Computed properties of Sc2Al2C2Sn (R3m)

Sc2Al2C2Sn was built from Sc2Al2C2Si (R3m; itself made from Al4C3 by substitution) by replacing Si by Sn.

How was it computed?
The geometry is from PBEsol (420 eV cutoff) under symmetry constraints. Values from the machine-learned potential SevenNet-0 and r2SCAN follow a separate relaxation.

Computing times, on virtual CPUs of a shared Intel Xeon (Granite Rapids) server
Method | k-points | One run
PBEsol | 12×12×12 | 2.3 min on 1 CPU
r2SCAN | 12×12×12 | 1.8 min on 2 CPUs
SevenNet-0 | n/a | under 1 s on 1 CPU
One run is the wall time to compute the 7-atom cell from scratch, at fixed geometry with those k-points, plus any analysis of its bands, orbitals and charges, which differs between methods.

A machine-learned potential finds that this structure, once disturbed, distorts and gains at least 237 meV per atom. The density of states is a broadened average over interpolated bands, and can be 20% or more from the value at the Fermi level itself. The formation energy's elemental references include diamond-cubic C.

Where are the atoms?
The crystal is trigonal (R3m). Its primitive cell in POSCAR format:
Sc2Al2C2Sn
1.0
1.7668 3.0601 0
-1.7668 3.0601 0
0 -2.0401 11.0744
C Al Sn Sc
2 2 1 2
Direct
0.2284 0.2284 0.6852
0.9788 0.9788 0.9364
0.6798 0.6798 0.0395
0.2896 0.2896 0.8688
0.7601 0.7601 0.2804
0.9004 0.9004 0.7013
0.1628 0.1628 0.4883

What is known of its stability?
At 0 K, SevenNet-0 finds it unstable, with imaginary vibration in a supercell of 28 atoms (down to 26i cm⁻¹).

What does the calculation predict?
Formation energy (eV/atom): PBEsol gives 0.011, SevenNet-0 gives −0.146, r2SCAN gives −0.045
Volume per atom (Å³): PBEsol gives 17.11, SevenNet-0 gives 17.41, r2SCAN gives 17.42
Bulk modulus (GPa): SevenNet-0 gives 84
Density of states at E_F (states/eV per atom): PBEsol gives 0.43, r2SCAN gives 0.38

It has no band gap in PBEsol.